Orthorhombic Mg5Ni6Al from first principles

This crystal was built from Mg5Pt6Al (Immm) by replacing Pt by Ni.

r2SCAN: meta-GGA DFT (our DFT code), gave the structure
HSE06: hybrid DFT (our DFT code), relaxed for itself
PBEsol: plane-wave DFT (our DFT code), relaxed for itself

Computing times, on virtual CPUs of a shared AMD EPYC server
Method | k-points | One run
r2SCAN (our DFT code) | 7×7×7 | 90 s on 1 CPU
PBEsol (our DFT code) | 7×7×7 | 65 s on 1 CPU
mBEEF (VASP) | 7×7×7 | not given
r2SCAN+rVV10 (our DFT code) | 7×7×7 | 50 s on 1 CPU
HSE06 (our DFT code) | 7×7×7 | 68 s on 12 CPUs
One run is the wall time to compute the 12-atom cell from scratch, at fixed geometry with those k-points, plus any analysis of its bands, orbitals and charges, which differs between methods.

The cell's proportions changed by 23% as it relaxed. r2SCAN: This metal's shear constants change too much with the k-mesh or smearing to give. The properties listed below are for a state with no moment on Ni. HSE06 tends to make a metal's bands too wide and its moments too large, so a GGA is often nearer to measurement. The density of states is a broadened average over interpolated bands, and can be 20% or more from the value at the Fermi level itself.

{"space_group": "Immm (No. 71)", "abc_angstrom": [4.255, 5.891, 12.763], "angles": [90, 90, 90], "sites": [["Mg", "2a", 0, 0, 0], ["Mg", "4i", 0, 0, 0.3274], ["Mg", "4j", 0.5, 0, 0.1648], ["Al", "2d", 0, 0.5, 0], ["Ni", "4h", 0, 0.2291, 0.5], ["Ni", "8l", 0, 0.2613, 0.1597]]}

At 0 K, PBEsol finds no imaginary vibration at the zone centre.

Formation energy (eV/atom): r2SCAN gives −0.191, HSE06 gives −0.258, PBEsol gives −0.205
Volume per atom (Å³): r2SCAN gives 13.33, HSE06 gives 13.39, PBEsol gives 13.29
Bulk modulus (GPa): r2SCAN gives 105, PBEsol gives 104
Density of states within 0.4 eV of E_F (states/eV per atom): r2SCAN gives 0.50, HSE06 gives 0.35, PBEsol gives 0.52
Highest phonon at Γ (cm⁻¹): PBEsol gives 345

It has no band gap in r2SCAN, and the states at the Fermi level are mainly Ni d. It has none in HSE06 either. The force field EAM disagrees on the volume per atom, giving 16.67 Å³.